Relaxed structures: SrCaCo4N4

In SrCaCo4N4, every N atom was replaced by C, O or As. Each began in the structure of SrCaCo4N4, and the atoms and the lattice relaxed within its symmetry.

SrCaCo4N4 (I422), unstable to distortion according to a learned potential, relaxed in vdW-DF3-opt2 (Quantum ESPRESSO):
{"group": "I422", "cell": {"a": 6.003, "c": 7.946}, "sites": [["Ca", "2b", 0, 0, 0.5], ["Co", "8j", 0.1331, 0.3669, 0.75], ["N", "8j", 0.1636, 0.3364, 0.25], ["Sr", "2a", 0, 0, 0]]}

SrCaCo4C4 (I422), unstable to distortion according to a learned potential, relaxed in PBEsol (our DFT code):
{"group": "I422", "cell": {"a": 6.073, "c": 8.008}, "sites": [["C", "8j", 0.16, 0.34, 0.25], ["Ca", "2b", 0, 0, 0.5], ["Co", "8j", 0.1338, 0.3662, 0.75], ["Sr", "2a", 0, 0, 0]]}

SrCaCo4C4 (I422), unstable to distortion according to a learned potential, relaxed in r2SCAN+rVV10 (our DFT code):
{"group": "I422", "cell": {"a": 6.075, "c": 8.051}, "sites": [["C", "8j", 0.1603, 0.3397, 0.25], ["Ca", "2b", 0, 0, 0.5], ["Co", "8j", 0.1336, 0.3664, 0.75], ["Sr", "2a", 0, 0, 0]]}

SrCaCo4O4 (I422), spin-polarized, unstable to distortion according to a learned potential, relaxed in PBEsol (our DFT code) (doubtful):
{"group": "I422", "cell": {"a": 6.161, "c": 7.568}, "sites": [["Ca", "2b", 0, 0, 0.5], ["Co", "8j", 0.1279, 0.3721, 0.75], ["O", "8j", 0.1693, 0.3307, 0.25], ["Sr", "2a", 0, 0, 0]]}

SrCaCo4O4 (I422), spin-polarized, unstable to distortion according to a learned potential, relaxed in r2SCAN+rVV10 (our DFT code):
{"group": "I422", "cell": {"a": 6.343, "c": 7.559}, "sites": [["Ca", "2b", 0, 0, 0.5], ["Co", "8j", 0.1512, 0.3488, 0.75], ["O", "8j", 0.151, 0.3489, 0.25], ["Sr", "2a", 0, 0, 0]]}

SrCaCo4As4 (I422), unstable to distortion according to a learned potential, relaxed in PBEsol (our DFT code):
{"group": "I422", "cell": {"a": 7.59, "c": 5.481}, "sites": [["As", "8j", 0.1715, 0.3285, 0.75], ["Ca", "2a", 0, 0, 0], ["Co", "8j", 0.1209, 0.3791, 0.25], ["Sr", "2b", 0, 0, 0.5]]}

SrCaCo4As4 (I422), unstable to distortion according to a learned potential, relaxed in vdW-DF3-opt2 (Quantum ESPRESSO):
{"group": "I422", "cell": {"a": 7.639, "c": 5.632}, "sites": [["As", "8j", 0.1711, 0.3289, 0.75], ["Ca", "2a", 0, 0, 0], ["Co", "8j", 0.1217, 0.3783, 0.25], ["Sr", "2b", 0, 0, 0.5]]}

SrCaCo4As4 (I422), unstable to distortion according to a learned potential, relaxed in r2SCAN+rVV10 (our DFT code):
{"group": "I422", "cell": {"a": 7.601, "c": 5.575}, "sites": [["As", "8j", 0.1711, 0.3289, 0.75], ["Ca", "2a", 0, 0, 0], ["Co", "8j", 0.1213, 0.3787, 0.25], ["Sr", "2b", 0, 0, 0.5]]}

SrCaCo4C4 (I422), held on the lattice of SrCaCo4N4, relaxed in r2SCAN (our DFT code):
{"group": "I422", "cell": {"a": 5.985, "c": 8.026}, "sites": [["C", "8j", 0.1603, 0.3397, 0.25], ["Ca", "2b", 0, 0, 0.5], ["Co", "8j", 0.1341, 0.3659, 0.75], ["Sr", "2a", 0, 0, 0]]}

SrCaCo4C4 (I422), held on the lattice of SrCaCo4N4, relaxed in PBEsol (our DFT code):
{"group": "I422", "cell": {"a": 5.97, "c": 7.948}, "sites": [["C", "8j", 0.1601, 0.3399, 0.25], ["Ca", "2b", 0, 0, 0.5], ["Co", "8j", 0.1345, 0.3655, 0.75], ["Sr", "2a", 0, 0, 0]]}

SrCaCo4C4 (I422), held on the lattice of SrCaCo4N4, relaxed in r2SCAN+rVV10 (our DFT code):
{"group": "I422", "cell": {"a": 5.978, "c": 7.924}, "sites": [["C", "8j", 0.1605, 0.3395, 0.25], ["Ca", "2b", 0, 0, 0.5], ["Co", "8j", 0.1341, 0.3659, 0.75], ["Sr", "2a", 0, 0, 0]]}
